Crystal record: Au2InPdSb2 (R3m)

This crystal was modelled from Au2InSnSb2 (R3m; itself made from AuIn2 by substitution) by replacing Sn by Pd.

Method
Our DFT code relaxed the cell in PBEsol, with our DFT code's soft PAW datasets, plane waves to 420 eV, Gaussian smearing of 0.1 eV. A copy was also relaxed with the hybrid HSE06 (our DFT code), the machine-learned potential PET-OMat-S and r2SCAN (VASP).

Computing times, on virtual CPUs of a shared AMD EPYC server
Method | k-points | One run
PBEsol (our DFT code) | 9×9×9 | 68 s on 1 CPU
r2SCAN (VASP) | 9×9×9 | not given
OFR2 (VASP) | 9×9×9 | not given
HSE06 (our DFT code) | 7×7×7 | 86 s on 8 CPUs
PET-OMat-S | n/a | under 1 s on 1 CPU
One run is the wall time to compute the 6-atom cell from scratch, at fixed geometry with those k-points, plus any analysis of its bands, orbitals and charges, which differs between methods.

A machine-learned potential finds that this structure, once disturbed, distorts and gains at least 73 meV per atom. HSE06 tends to make a metal's bands too wide and its moments too large, so a GGA is often nearer to measurement. The density of states is a broadened average over interpolated bands, and can be 20% or more from the value at the Fermi level itself.

Properties
Method | Formation energy (eV/atom) | Volume per atom (Å³) | Density of states at E_F (states/eV per atom)
PBEsol | −0.076 | 22.59 | 0.49
HSE06 | −0.117 | 23.01 | 0.41
PET-OMat-S | −0.098 | 23.79 | n/a
r2SCAN | −0.082 | 23.13 | 0.47

It has no band gap in PBEsol. It has none in HSE06 either.

Stability
At 0 K, PBEsol finds a vibration that is very soft or unstable.

Structure
data_Au2InPdSb2
_symmetry_space_group_name_H-M 'R3m'
_symmetry_Int_Tables_number 160
_cell_length_a 4.611
_cell_length_b 4.611
_cell_length_c 22.081
_cell_angle_alpha 90
_cell_angle_beta 90
_cell_angle_gamma 120
loop_
_atom_site_label
_atom_site_fract_x
_atom_site_fract_y
_atom_site_fract_z
In1 0 0 0.8844
Pd1 0 0 0.6264
Sb1 0 0 0.1308
Sb2 0 0 0.3556
Au1 0 0 0.0055
Au2 0 0 0.4973